Relaxed structures from a DFT study of interstitial As in MgF2 (P42/mnm)

They can include metastable forms and reference structures, such as a clean host or a free molecule. Learned potentials proposed many of the starting structures, and made any amorphous part.

A periodic cell (AsF52Mg26, charge +1), relaxed in HSE06:
79
Lattice="9.2388 0 -3.0447 0 4.6194 -9.1341 4.6194 9.2388 0" pbc="T T T"
As 10.445 6.637 -10.688
Mg 6.887 6.892 -10.679
F 10.103 8.562 -10.677
F 8.236 10.166 -10.678
Mg 11.494 11.455 -10.678
F 10.169 12.904 -10.726
F 7.949 5.198 -10.63
F 3.397 7.898 -9.375
Mg 4.663 9.403 -9.266
Mg 4.705 4.513 -9.207
F 7.839 7.813 -9.153
F 12.493 12.247 -9.157
F 7.872 12.444 -9.181
Mg 9.1 4.489 -9.114
F 5.913 6.096 -9.107
Mg 9.125 9.335 -9.108
F 10.575 10.641 -9.123
F 6.026 10.719 -9.11
F 10.539 5.884 -8.806
F 10.133 8.346 -7.668
F 5.624 3.677 -7.646
F 0.944 3.847 -7.63
F 3.846 5.344 -7.641
F 8.223 5.413 -7.616
Mg 6.983 6.896 -7.634
Mg 3.685 7.193 -7.638
F 5.38 8.242 -7.633
F 3.661 10.02 -7.641
F 8.268 10.165 -7.589
Mg 11.548 11.491 -7.591
Mg 6.962 11.649 -7.634
F 12.95 10.155 -7.549
F 6.01 10.726 -6.167
F 3.261 3.216 -6.097
F 7.849 3.171 -6.072
Mg 4.715 4.521 -6.083
Mg 9.244 4.575 -6.108
F 10.609 6.011 -6.089
F 5.943 6.09 -6.144
F 7.824 7.842 -6.149
Mg 9.236 9.231 -6.108
F 10.598 10.643 -6.092
Mg 4.655 9.402 -6.01
F 3.379 7.901 -5.907
F 8.259 5.53 -4.655
Mg 2.324 2.313 -4.606
Mg 6.928 2.279 -4.574
F 0.856 3.626 -4.571
F 5.603 3.723 -4.566
F 3.746 5.524 -4.626
Mg 11.504 6.911 -4.591
Mg 6.907 6.971 -4.606
F 10.143 8.332 -4.593
F 5.595 8.424 -4.577
F 8.3 10.124 -4.605
F 12.856 10.068 -4.568
F 10.152 3.723 -4.546
Mg 2.344 6.943 -4.508
F 1.416 1.406 -3.096
F 5.954 1.438 -3.076
F 3.256 3.236 -3.126
Mg 4.647 4.642 -3.101
Mg 9.112 4.708 -3.121
F 10.568 6.014 -3.091
F 6.013 6.062 -3.096
F 12.475 7.66 -3.051
F 7.842 7.838 -3.079
Mg 13.7 9.143 -3.069
Mg 9.228 9.239 -3.084
F 7.879 3.163 -3.04
F 3.213 7.844 -3.028
Mg 4.636 9.238 -3.022
Mg 2.367 2.334 -1.641
F 5.616 3.804 -1.566
F 3.71 5.564 -1.621
Mg 6.906 6.974 -1.567
F 3.748 0.892 -1.538
F 5.459 8.268 -1.53
F 1.34 1.26 -0.38

A periodic cell (AsF52Mg26, net moment 1 μB), relaxed in HSE06:
79
Lattice="9.2388 0 -3.0447 0 4.6194 -9.1341 4.6194 9.2388 0" pbc="T T T"
F 8.24 5.533 -10.749
F 10.146 8.362 -10.657
Mg 6.897 6.956 -10.647
F 8.301 10.124 -10.636
Mg 11.54 11.497 -10.612
F 10.174 12.913 -10.611
Mg 9.112 4.728 -9.231
F 10.5 6.141 -9.234
Mg 4.62 4.596 -9.13
F 1.367 5.994 -9.094
F 6.015 6.013 -9.149
F 3.215 7.815 -9.114
F 7.851 7.81 -9.123
Mg 4.619 9.22 -9.069
Mg 9.236 9.228 -9.122
F 6.029 10.596 -9.14
F 10.595 10.658 -9.098
F 12.484 12.422 -9.106
F 7.816 12.455 -9.136
F 0.876 3.729 -7.609
F 5.575 3.744 -7.628
F 3.711 5.549 -7.645
F 8.216 5.517 -7.606
Mg 11.457 6.801 -7.625
Mg 2.289 6.946 -7.62
Mg 6.898 6.935 -7.613
F 5.439 8.198 -7.612
F 10.152 8.277 -7.62
F 12.668 9.84 -7.588
F 3.588 10.031 -7.591
F 8.358 10.122 -7.595
Mg 6.891 11.516 -7.62
Mg 11.566 11.516 -7.577
F 5.911 10.445 -6.422
F 3.344 3.253 -6.275
Mg 4.66 4.713 -6.168
Mg 9.149 4.636 -6.062
F 3.24 7.677 -6.056
F 7.845 7.822 -6.098
Mg 4.548 9.154 -6.076
Mg 9.286 9.152 -6.116
F 10.592 10.639 -6.059
F 7.622 3.343 -5.988
F 6.03 6.033 -6.029
F 10.56 6 -6.023
F 1.025 4.214 -4.764
Mg 6.966 6.987 -4.556
F 10.187 8.278 -4.554
F 8.478 10.026 -4.551
F 12.855 10.044 -4.572
Mg 6.92 2.251 -4.539
Mg 3.456 2.604 -4.508
F 5.29 3.547 -4.537
F 10.132 3.708 -4.501
F 3.655 5.386 -4.546
F 8.311 5.551 -4.528
Mg 11.517 6.862 -4.51
F 5.508 8.303 -4.545
As 1.04 2.31 -4.1
F 7.783 3.23 -3.064
F 6.055 6.034 -3.08
F 5.968 1.413 -3.025
Mg 9.21 4.617 -3.021
F 10.584 6.02 -3.001
F 3.182 7.629 -3.046
F 7.852 7.822 -3.002
F 12.412 7.804 -2.989
Mg 4.483 9.028 -3.011
Mg 9.299 9.142 -2.993
Mg 4.673 4.753 -2.918
F 3.487 3.248 -2.714
F 6.027 10.167 -2.614
F 3.76 0.88 -1.507
Mg 2.315 2.266 -1.454
F 5.628 3.808 -1.464
Mg 6.925 6.908 -1.495
F 5.367 8.098 -1.462
F 3.716 5.547 -1.427
Mg 4.603 9.186 -0.016

A periodic cell (AsF52Mg26, charge -1), relaxed in HSE06:
79
Lattice="9.2388 0 -3.0447 0 4.6194 -9.1341 4.6194 9.2388 0" pbc="T T T"
F 8.332 5.46 -10.804
Mg 11.49 11.537 -10.681
F 10.187 12.99 -10.672
Mg 6.915 6.873 -10.61
F 10.111 8.238 -10.599
F 8.346 10.131 -10.639
Mg 9.431 4.313 -9.278
Mg 4.605 4.592 -9.164
F 1.413 5.941 -9.172
F 5.656 6.234 -9.238
F 3.201 7.792 -9.157
F 7.558 8.078 -9.196
Mg 4.534 9.265 -9.215
F 5.998 10.604 -9.198
F 10.512 10.726 -9.187
F 12.534 12.228 -9.173
F 7.88 12.379 -9.167
Mg 9.243 9.152 -9.075
F 9.355 7.011 -7.82
F 5.558 12.8 -7.806
F 3.69 5.455 -7.674
As 8.147 5.545 -7.696
F 3.56 10.122 -7.667
Mg 6.95 11.447 -7.672
F 5.612 3.784 -7.624
Mg 2.307 6.861 -7.648
Mg 11.385 6.883 -7.635
Mg 6.514 7.207 -7.616
F 5.304 8.544 -7.609
F 10.561 8.84 -7.551
F 8.316 10.086 -7.609
F 12.9 10.138 -7.565
Mg 11.48 11.474 -7.595
F 1.588 5.736 -6.25
F 3.242 3.131 -6.149
Mg 4.549 4.625 -6.098
F 3.153 7.79 -6.108
F 7.666 8.026 -6.056
Mg 9.263 9.221 -6.108
Mg 4.463 9.296 -6.055
F 5.968 10.635 -6.128
F 7.889 3.061 -6.045
Mg 9.375 4.4 -5.961
F 10.723 5.868 -5.992
F 5.691 6.214 -6.032
F 10.505 10.774 -6.003
Mg 2.36 2.191 -4.584
F 1.05 3.541 -4.551
F 5.536 3.767 -4.594
F 3.598 5.461 -4.562
Mg 6.922 6.884 -4.634
Mg 11.534 6.898 -4.578
F 10.141 8.287 -4.604
F 5.489 8.367 -4.582
F 8.353 10.101 -4.56
F 12.89 10.079 -4.602
Mg 6.901 2.31 -4.528
F 8.311 5.444 -4.459
F 10.18 3.594 -4.427
Mg 4.578 4.624 -3.085
F 5.98 6.031 -3.084
F 10.597 5.998 -3.054
F 3.214 7.755 -3.057
F 7.851 7.783 -3.084
F 12.434 7.793 -3.078
Mg 4.584 9.181 -3.062
Mg 9.24 9.189 -3.07
F 1.387 1.343 -3.039
F 5.977 1.386 -3.042
F 3.239 3.138 -3.042
F 7.822 3.17 -3.01
Mg 9.214 4.574 -2.976
F 3.635 0.776 -1.577
F 5.472 3.732 -1.601
F 3.678 5.522 -1.555
Mg 6.935 6.881 -1.57
F 5.529 8.286 -1.565
Mg 2.337 2.219 -1.536
Mg 4.599 9.198 -0.081

A periodic cell (AsF52Mg26, charge -2, net moment 1 μB), relaxed in HSE06:
79
Lattice="9.2388 0 -3.0447 0 4.6194 -9.1341 4.6194 9.2388 0" pbc="T T T"
F 8.226 9.891 -10.952
F 8.337 5.522 -10.666
Mg 6.972 6.971 -10.697
F 10.164 12.965 -10.652
Mg 11.528 11.517 -10.619
F 10.271 8.593 -10.365
F 10.651 6.015 -9.166
F 8.361 11.442 -9.211
F 7.682 3.341 -9.062
As 2.322 4.625 -9.125
Mg 9.212 4.615 -9.139
Mg 4.768 4.776 -9.14
F 6.169 6.073 -9.118
F 3.253 7.914 -9.127
F 7.838 7.92 -9.145
Mg 4.63 9.243 -9.136
Mg 9.082 9.529 -9.122
F 6.008 10.572 -9.144
F 10.736 10.655 -9.045
Mg 11.502 6.997 -7.656
Mg 6.928 11.595 -7.666
F 5.508 3.763 -7.575
F 8.365 5.59 -7.635
Mg 6.985 7.003 -7.583
Mg 2.278 7.065 -7.607
F 5.553 8.348 -7.589
F 10.091 8.373 -7.617
F 3.721 10.153 -7.599
F 13.004 10.205 -7.586
Mg 11.547 11.587 -7.579
F 3.977 5.913 -7.388
F 8.171 10.011 -7.372
F 5.12 12.557 -7.39
F 10.607 6.082 -6.166
F 7.845 3.24 -6.084
F 3.191 3.28 -6.089
Mg 4.62 4.682 -6.066
Mg 9.234 4.67 -6.132
F 6.157 5.969 -6.054
F 12.344 7.897 -6.127
Mg 9.264 9.197 -6.051
Mg 4.644 9.267 -6.075
F 10.653 10.627 -6.097
F 7.89 7.787 -6.017
F 3.212 7.941 -6.023
F 6.056 10.601 -6.023
F 10.33 3.86 -4.812
Mg 2.32 2.314 -4.568
Mg 6.951 2.28 -4.602
F 0.876 3.705 -4.584
F 5.495 3.663 -4.595
F 8.408 5.495 -4.564
Mg 11.512 6.863 -4.599
F 5.547 8.283 -4.592
F 12.989 10.104 -4.606
F 8.383 10.162 -4.554
F 3.712 5.585 -4.544
Mg 6.996 6.872 -4.525
F 10.133 8.278 -4.548
F 6.195 1.29 -3.119
F 7.763 3.212 -3.137
F 3.205 3.266 -3.113
Mg 9.417 4.339 -3.062
Mg 4.615 4.601 -3.062
F 6.047 5.929 -3.113
F 12.328 7.793 -3.065
Mg 4.639 9.186 -3.071
F 1.449 1.348 -3.046
F 10.14 2.428 -2.977
F 10.66 5.947 -3.035
F 7.848 7.853 -3.015
Mg 13.731 9.088 -3.043
Mg 9.287 9.252 -3.044
F 4.135 1.305 -1.748
F 5.286 7.959 -1.745
Mg 2.331 2.272 -1.47
F 5.539 3.714 -1.538
F 3.708 5.52 -1.547
Mg 6.982 6.802 -1.53

A periodic cell (AsF52Mg26, charge -3), relaxed in HSE06:
79
Lattice="9.2388 0 -3.0447 0 4.6194 -9.1341 4.6194 9.2388 0" pbc="T T T"
F 8.253 9.958 -10.956
F 8.343 5.516 -10.689
Mg 6.972 6.961 -10.697
Mg 11.537 11.531 -10.618
F 10.159 12.972 -10.632
F 10.242 8.522 -10.362
Mg 9.227 4.603 -9.176
As 2.304 4.624 -9.117
Mg 4.721 4.807 -9.107
F 6.197 6.044 -9.128
F 10.637 6.008 -9.119
F 3.241 7.915 -9.129
F 7.821 7.917 -9.144
Mg 4.632 9.242 -9.137
Mg 9.069 9.527 -9.135
F 6.021 10.572 -9.143
F 10.767 10.624 -9.062
F 8.411 11.425 -9.146
F 7.67 3.349 -9.048
Mg 2.273 6.883 -7.678
Mg 11.488 7.02 -7.679
Mg 6.94 11.654 -7.672
F 5.518 3.751 -7.561
F 8.373 5.583 -7.648
Mg 6.969 6.979 -7.575
F 5.571 8.358 -7.589
F 10.065 8.387 -7.618
F 3.719 10.15 -7.608
F 12.998 10.2 -7.593
Mg 11.537 11.578 -7.582
F 4.17 6.007 -7.369
F 5.056 12.492 -7.403
F 8.142 9.999 -7.344
F 10.608 6.099 -6.174
F 12.28 7.943 -6.16
F 7.853 3.235 -6.088
Mg 4.622 4.688 -6.071
Mg 9.247 4.672 -6.144
Mg 4.633 9.254 -6.085
F 10.646 10.632 -6.093
F 3.213 3.266 -6.049
F 6.226 5.917 -6.015
F 7.886 7.771 -6.011
F 3.196 7.932 -6.049
Mg 9.248 9.197 -6.041
F 6.045 10.599 -6.008
F 10.36 3.876 -4.843
Mg 2.321 2.314 -4.564
Mg 6.958 2.289 -4.599
F 0.874 3.703 -4.601
F 5.501 3.67 -4.59
F 8.439 5.487 -4.563
Mg 11.522 6.88 -4.606
F 5.535 8.266 -4.597
F 12.979 10.115 -4.622
F 3.724 5.602 -4.542
Mg 7.011 6.848 -4.5
F 10.123 8.283 -4.537
F 8.384 10.161 -4.537
F 6.203 1.287 -3.129
F 1.43 1.357 -3.077
F 7.737 3.242 -3.124
F 3.218 3.267 -3.124
Mg 9.43 4.343 -3.051
Mg 4.628 4.614 -3.054
F 6.062 5.939 -3.085
F 12.3 7.824 -3.064
F 7.857 7.866 -3.054
Mg 4.633 9.181 -3.071
F 10.092 2.444 -3.05
F 10.679 5.949 -3.034
Mg 9.277 9.264 -3.012
F 5.112 7.879 -1.767
F 4.178 1.357 -1.737
Mg 2.316 2.207 -1.453
F 5.541 3.713 -1.532
F 3.693 5.513 -1.548
Mg 6.989 6.992 -1.451
Mg 4.541 9.056 -0.036

A periodic cell (AsF52Mg26, charge +5), relaxed in DD-RSH-CAM:
79
Lattice="9.2388 0 -3.0447 0 4.6194 -9.1341 4.6194 9.2388 0" pbc="T T T"
F 8.5 5.971 -10.994
F 9.959 7.877 -10.973
F 9.96 12.666 -10.808
F 8.42 10.276 -10.674
Mg 6.594 6.985 -10.569
Mg 11.534 11.519 -10.592
F 7.708 7.894 -9.257
F 6.048 5.893 -9.158
F 10.701 10.519 -9.173
F 12.423 12.507 -9.173
Mg 4.683 4.441 -9.115
Mg 9.385 4.513 -9.053
F 1.389 5.947 -9.143
F 3.18 7.777 -9.117
Mg 4.591 9.162 -9.113
Mg 9.139 9.295 -9.091
F 6.028 10.696 -9.118
Mg 4.722 12.075 -9.053
F 7.786 12.441 -9.133
F 3.914 10.426 -7.758
F 3.797 5.426 -7.669
F 8.376 5.569 -7.744
Mg 6.925 6.914 -7.657
F 10.026 8.263 -7.664
F 5.498 3.555 -7.585
Mg 11.506 6.991 -7.611
F 5.439 8.296 -7.632
F 8.346 10.149 -7.588
F 13.063 10.212 -7.569
Mg 11.584 11.483 -7.622
Mg 2.658 6.863 -7.466
Mg 7.106 11.575 -7.488
F 5.523 12.827 -7.545
Mg 9.084 4.725 -6.177
F 1.486 6.001 -6.168
F 6.019 5.959 -6.194
Mg 4.615 4.617 -6.093
F 10.666 5.968 -6.06
F 7.746 7.822 -6.125
F 3.184 8 -6.086
F 12.388 7.956 -6.058
Mg 9.159 9.152 -6.112
Mg 4.689 9.322 -6.078
F 10.666 10.472 -6.104
F 6.104 10.651 -6.062
F 7.743 3.235 -6.018
F 3.213 3.275 -5.993
Mg 6.569 2.371 -4.725
Mg 6.744 6.899 -4.698
F 8.329 5.649 -4.638
F 3.732 5.68 -4.603
Mg 11.556 6.951 -4.64
F 5.503 8.325 -4.602
F 8.411 10.178 -4.558
Mg 2.305 2.322 -4.531
F 5.435 3.808 -4.517
F 0.854 3.667 -4.443
F 9.936 8.044 -4.424
F 8.507 1.363 -4.254
F 9.967 3.27 -4.24
F 6.051 1.458 -3.07
Mg 4.545 4.793 -3.072
F 10.869 5.911 -3.068
F 6.063 6.031 -3.055
Mg 9.134 6.411 -3.133
F 7.818 7.781 -3.07
Mg 4.711 9.179 -3.099
Mg 9.256 9.314 -3.075
As 9.245 2.306 -3.049
F 3.183 3.338 -3.028
F 7.849 3.277 -3.042
F 12.222 7.941 -3.03
F 1.523 1.341 -2.932
Mg 2.631 2.248 -1.614
F 5.348 3.75 -1.557
F 3.882 0.866 -1.496
Mg 6.924 6.926 -1.528
F 5.429 8.199 -1.516
F 3.888 5.802 -1.385

A periodic cell (AsF52Mg26, charge +4, net moment 1 μB), relaxed in DD-RSH-CAM:
79
Lattice="9.2388 0 -3.0447 0 4.6194 -9.1341 4.6194 9.2388 0" pbc="T T T"
F 8.448 5.88 -10.873
F 10.02 7.963 -10.834
F 9.947 12.68 -10.804
F 8.414 10.281 -10.677
Mg 6.652 6.951 -10.603
Mg 11.527 11.53 -10.6
F 6.04 5.905 -9.155
F 7.705 7.889 -9.231
Mg 9.194 9.219 -9.159
F 10.714 10.514 -9.179
F 12.4 12.526 -9.179
Mg 4.653 4.487 -9.119
Mg 9.338 4.573 -9.093
F 1.55 5.966 -9.138
F 3.213 7.83 -9.113
Mg 4.621 9.159 -9.11
F 6.035 10.695 -9.112
F 7.774 12.457 -9.132
Mg 4.732 12.094 -9.038
F 3.918 10.43 -7.754
F 8.378 5.564 -7.692
Mg 6.925 6.911 -7.655
F 10.046 8.245 -7.656
F 5.476 3.575 -7.608
F 3.795 5.464 -7.647
Mg 11.53 6.969 -7.607
F 5.46 8.317 -7.608
F 8.374 10.127 -7.648
F 13.043 10.229 -7.577
Mg 11.56 11.505 -7.625
Mg 2.589 6.888 -7.5
Mg 7.121 11.55 -7.494
F 5.537 12.813 -7.522
F 6.008 5.976 -6.182
F 7.728 3.249 -6.056
Mg 4.615 4.618 -6.094
Mg 9.132 4.662 -6.136
F 10.688 5.949 -6.054
F 1.502 5.986 -6.131
F 7.73 7.85 -6.123
F 3.197 7.977 -6.08
F 12.375 7.96 -6.053
Mg 9.168 9.164 -6.132
Mg 4.682 9.31 -6.057
F 10.654 10.496 -6.107
F 6.12 10.624 -6.065
F 3.223 3.259 -6.005
Mg 6.641 2.347 -4.686
F 8.316 5.663 -4.662
Mg 6.73 6.923 -4.693
F 3.754 5.659 -4.58
Mg 11.563 6.941 -4.632
F 8.391 10.156 -4.582
Mg 2.305 2.324 -4.533
F 0.852 3.67 -4.494
F 5.435 3.77 -4.541
F 5.476 8.346 -4.542
F 8.452 1.275 -4.394
F 10.024 3.356 -4.364
F 9.931 8.04 -4.43
F 6.017 1.403 -3.075
F 7.675 3.271 -3.05
Mg 4.577 4.747 -3.068
F 10.869 5.912 -3.064
F 6.074 6.017 -3.056
Mg 9.122 6.391 -3.147
F 7.81 7.783 -3.076
Mg 9.227 9.316 -3.079
F 1.527 1.345 -2.957
As 9.233 2.31 -3.049
F 3.191 3.328 -3.033
F 12.222 7.94 -3.034
Mg 4.657 9.254 -3.031
Mg 2.579 2.283 -1.585
F 3.851 0.882 -1.503
F 5.379 3.732 -1.549
Mg 6.925 6.926 -1.528
F 5.437 8.194 -1.512
F 3.9 5.787 -1.388

A periodic cell (AsF52Mg26, charge +3), relaxed in DD-RSH-CAM:
79
Lattice="9.2388 0 -3.0447 0 4.6194 -9.1341 4.6194 9.2388 0" pbc="T T T"
F 10.382 8.353 -10.97
F 8.316 5.448 -10.678
Mg 6.895 6.75 -10.697
Mg 11.601 11.674 -10.74
F 10.153 12.949 -10.668
F 8.141 10.073 -10.629
F 1.361 5.982 -9.251
Mg 4.625 4.6 -9.167
Mg 4.362 9.254 -9.155
F 12.457 12.414 -9.15
F 7.851 12.466 -9.176
Mg 9.229 4.605 -9.14
F 5.963 5.99 -9.134
F 10.614 6.184 -9.138
F 7.793 7.572 -9.133
F 3.269 7.699 -9.143
As 10.162 8.809 -9.144
Mg 7.151 9.298 -9.146
F 10.796 10.455 -9.146
F 5.997 10.772 -9.137
Mg 2.309 6.661 -7.797
F 5.701 8.548 -7.786
F 5.568 3.696 -7.659
F 8.157 10.085 -7.681
F 12.96 10.186 -7.656
F 0.958 3.847 -7.628
F 8.332 5.443 -7.611
F 3.738 5.466 -7.578
Mg 6.92 6.747 -7.587
F 3.696 10.15 -7.591
Mg 6.985 11.779 -7.584
Mg 11.646 11.651 -7.527
F 10.385 8.383 -7.327
F 7.819 7.834 -6.17
F 3.314 3.245 -6.073
Mg 4.724 4.558 -6.081
Mg 9.254 4.596 -6.075
F 5.984 6.039 -6.097
F 2.614 8.214 -6.101
Mg 4.801 9.507 -6.103
F 10.592 10.717 -6.138
F 6.088 10.841 -6.123
F 7.866 3.225 -6.032
F 10.618 6.002 -6.027
Mg 9.157 9.316 -6.026
F 5.469 8.372 -4.703
Mg 6.925 2.299 -4.554
F 10.145 3.733 -4.564
F 0.972 3.798 -4.589
F 3.767 5.501 -4.612
F 8.291 5.544 -4.61
Mg 6.914 6.967 -4.613
Mg 11.503 6.971 -4.563
F 10.123 8.378 -4.573
F 12.898 10.127 -4.616
F 8.295 10.181 -4.556
Mg 2.374 2.407 -4.542
F 5.586 3.739 -4.522
Mg 2.371 6.722 -4.402
F 5.971 1.413 -3.061
F 1.387 1.454 -3.119
Mg 9.142 4.668 -3.132
F 6.009 6.101 -3.062
F 3.281 7.758 -3.05
F 12.495 7.818 -3.099
F 7.833 7.864 -3.119
Mg 13.821 9.248 -3.118
Mg 4.604 9.263 -3.085
Mg 9.21 9.255 -3.058
F 3.293 3.242 -3.005
F 7.833 3.174 -2.985
Mg 4.68 4.662 -3.047
F 10.615 6.069 -3.004
Mg 2.284 2.295 -1.598
F 3.675 5.506 -1.552
Mg 6.909 7.109 -1.62
F 5.517 8.404 -1.579
F 3.689 0.876 -1.533
F 5.735 3.896 -1.31

A periodic cell (AsF52Mg26, charge +2, net moment 1 μB), relaxed in DD-RSH-CAM:
79
Lattice="9.2388 0 -3.0447 0 4.6194 -9.1341 4.6194 9.2388 0" pbc="T T T"
As 10.614 6.646 -10.686
Mg 6.845 6.948 -10.69
F 10.075 8.407 -10.684
F 8.26 10.131 -10.682
Mg 11.48 11.469 -10.682
F 10.177 12.941 -10.707
F 8.135 5.392 -10.621
Mg 4.644 4.441 -9.204
F 3.451 7.773 -9.187
F 7.872 7.785 -9.192
Mg 4.612 9.409 -9.238
F 12.436 12.306 -9.161
F 7.849 12.375 -9.175
Mg 9.113 4.457 -9.093
Mg 9.13 9.348 -9.097
F 10.571 10.636 -9.148
F 5.98 10.735 -9.141
F 5.806 6.182 -8.981
F 10.475 5.995 -8.819
F 10.148 8.374 -7.67
F 5.582 3.668 -7.643
F 0.919 3.864 -7.641
F 3.722 5.24 -7.648
F 8.24 5.399 -7.615
Mg 7.126 6.933 -7.637
Mg 4.313 6.988 -7.631
F 5.546 8.416 -7.647
F 3.67 10.087 -7.637
F 8.251 10.123 -7.586
F 12.912 10.121 -7.582
Mg 11.536 11.494 -7.595
Mg 6.916 11.591 -7.631
F 5.787 6.189 -6.323
F 3.224 3.159 -6.101
F 7.849 3.16 -6.083
Mg 4.656 4.445 -6.08
Mg 9.252 4.569 -6.106
F 10.61 6.03 -6.104
F 3.441 7.779 -6.088
F 7.848 7.81 -6.109
Mg 9.246 9.244 -6.09
F 5.969 10.742 -6.137
F 10.593 10.661 -6.093
Mg 4.62 9.402 -6.039
F 8.221 5.52 -4.674
Mg 2.311 2.291 -4.588
Mg 6.926 2.279 -4.577
F 0.878 3.66 -4.574
F 5.59 3.735 -4.571
F 3.728 5.493 -4.644
Mg 11.481 6.909 -4.595
Mg 6.894 7.002 -4.588
F 10.137 8.343 -4.582
F 5.556 8.423 -4.593
F 8.3 10.113 -4.588
F 12.85 10.062 -4.58
F 10.169 3.766 -4.543
Mg 2.374 6.956 -4.51
F 1.412 1.426 -3.071
F 3.258 3.218 -3.108
Mg 4.625 4.649 -3.098
Mg 9.091 4.719 -3.148
F 10.552 6.01 -3.072
F 5.995 6.071 -3.109
F 12.42 7.701 -3.051
F 7.835 7.821 -3.064
Mg 13.686 9.114 -3.111
Mg 9.22 9.237 -3.077
F 5.97 1.438 -3.049
F 7.867 3.169 -3.039
F 3.227 7.824 -3.034
Mg 4.626 9.255 -3.034
Mg 2.39 2.35 -1.626
F 5.561 3.81 -1.55
F 3.666 5.527 -1.598
Mg 6.891 6.949 -1.572
F 3.725 0.865 -1.511
F 5.482 8.312 -1.534
F 1.244 1.399 -0.347

A periodic cell (AsF52Mg26, charge +1), relaxed in DD-RSH-CAM:
79
Lattice="9.2388 0 -3.0447 0 4.6194 -9.1341 4.6194 9.2388 0" pbc="T T T"
As 10.431 6.65 -10.693
Mg 6.884 6.888 -10.683
F 10.031 8.534 -10.676
F 8.247 10.184 -10.675
Mg 11.499 11.466 -10.678
F 10.155 12.901 -10.719
F 7.967 5.203 -10.638
F 3.413 7.886 -9.371
Mg 4.667 9.396 -9.272
Mg 4.706 4.51 -9.205
F 7.853 12.455 -9.168
Mg 9.099 4.487 -9.112
F 5.95 6.074 -9.114
F 7.818 7.817 -9.145
Mg 9.119 9.343 -9.103
F 10.589 10.629 -9.136
F 6.03 10.714 -9.121
F 12.466 12.268 -9.148
F 10.539 5.911 -8.802
F 10.122 8.357 -7.663
F 5.6 3.652 -7.642
F 0.913 3.822 -7.632
F 3.915 5.378 -7.639
F 8.245 5.416 -7.616
Mg 6.987 6.877 -7.63
Mg 3.69 7.208 -7.637
F 5.358 8.223 -7.632
F 3.69 10.036 -7.639
F 8.279 10.169 -7.59
F 12.959 10.155 -7.556
Mg 11.545 11.486 -7.593
Mg 6.952 11.636 -7.634
F 7.812 7.84 -6.151
F 6.02 10.717 -6.157
F 3.242 3.222 -6.109
F 7.837 3.17 -6.075
Mg 4.716 4.518 -6.083
Mg 9.242 4.573 -6.109
F 10.622 6.012 -6.084
F 5.977 6.07 -6.133
Mg 9.234 9.232 -6.104
F 10.613 10.634 -6.094
Mg 4.661 9.394 -6.003
F 3.398 7.889 -5.907
F 8.276 5.536 -4.651
Mg 2.327 2.318 -4.606
Mg 6.925 2.278 -4.576
F 0.854 3.637 -4.575
F 5.58 3.711 -4.57
F 3.757 5.515 -4.621
Mg 11.502 6.907 -4.59
Mg 6.91 6.974 -4.604
F 10.129 8.327 -4.593
F 5.585 8.422 -4.568
F 8.315 10.13 -4.605
F 12.867 10.073 -4.57
F 10.141 3.735 -4.55
Mg 2.347 6.938 -4.501
F 1.425 1.415 -3.102
F 5.972 1.428 -3.078
F 3.247 3.232 -3.122
Mg 4.649 4.641 -3.101
Mg 9.106 4.72 -3.122
F 10.581 6.009 -3.081
F 6.025 6.062 -3.096
F 12.449 7.675 -3.06
F 7.833 7.841 -3.079
Mg 13.696 9.137 -3.079
Mg 9.231 9.236 -3.084
F 7.852 3.178 -3.047
F 3.205 7.838 -3.028
Mg 4.632 9.244 -3.022
Mg 2.368 2.33 -1.645
F 5.6 3.799 -1.572
F 3.723 5.56 -1.615
Mg 6.907 6.982 -1.567
F 3.759 0.885 -1.542
F 5.459 8.279 -1.534
F 1.335 1.289 -0.386

A periodic cell (AsF52Mg26, net moment 1 μB), relaxed in DD-RSH-CAM:
79
Lattice="9.2388 0 -3.0447 0 4.6194 -9.1341 4.6194 9.2388 0" pbc="T T T"
F 8.252 5.54 -10.746
F 10.13 8.357 -10.654
Mg 6.895 6.959 -10.647
F 8.312 10.123 -10.638
Mg 11.537 11.496 -10.618
F 10.162 12.908 -10.615
Mg 9.102 4.745 -9.232
F 6.019 6.016 -9.154
F 10.525 6.136 -9.229
F 6.03 10.607 -9.15
Mg 4.622 4.593 -9.132
F 1.377 5.997 -9.09
F 3.204 7.81 -9.11
F 7.836 7.811 -9.123
Mg 4.617 9.223 -9.07
Mg 9.235 9.225 -9.121
F 10.612 10.648 -9.101
F 7.818 12.441 -9.134
F 12.456 12.434 -9.115
F 0.862 3.735 -7.605
F 5.563 3.748 -7.629
F 3.719 5.541 -7.644
F 8.201 5.538 -7.602
Mg 11.466 6.814 -7.622
Mg 2.288 6.944 -7.618
Mg 6.886 6.943 -7.613
F 5.427 8.197 -7.623
F 10.144 8.274 -7.619
F 12.705 9.853 -7.589
F 3.592 10.034 -7.6
F 8.371 10.107 -7.595
Mg 6.893 11.511 -7.626
Mg 11.561 11.514 -7.581
F 5.903 10.425 -6.472
F 3.354 3.237 -6.267
Mg 4.655 4.708 -6.172
Mg 9.128 4.667 -6.055
F 3.221 7.691 -6.061
F 7.83 7.822 -6.086
Mg 9.291 9.141 -6.116
Mg 4.546 9.15 -6.088
F 10.618 10.625 -6.062
F 7.62 3.328 -5.985
F 6.022 6.036 -6.032
F 10.57 6.006 -6.027
F 0.957 4.227 -4.756
Mg 6.949 6.98 -4.553
F 10.178 8.264 -4.551
F 12.865 10.035 -4.562
Mg 6.928 2.238 -4.539
Mg 3.501 2.6 -4.505
F 5.281 3.542 -4.539
F 10.122 3.722 -4.493
F 3.672 5.391 -4.541
F 8.304 5.549 -4.522
Mg 11.518 6.859 -4.51
F 5.495 8.302 -4.544
F 8.531 10.036 -4.549
As 1.047 2.348 -4.108
F 7.774 3.222 -3.063
F 6.049 6.038 -3.068
F 5.986 1.406 -3.023
Mg 9.21 4.615 -3.019
F 10.594 6.017 -3.004
F 3.175 7.644 -3.036
F 7.843 7.816 -3.011
F 12.411 7.793 -2.992
Mg 4.496 9.03 -3.003
Mg 9.303 9.132 -2.993
Mg 4.676 4.744 -2.909
F 3.51 3.225 -2.713
F 6.012 10.204 -2.614
F 3.761 0.859 -1.508
F 5.619 3.808 -1.456
Mg 6.929 6.909 -1.494
F 5.388 8.125 -1.46
Mg 2.321 2.261 -1.441
F 3.717 5.537 -1.433
Mg 4.604 9.183 -0.011
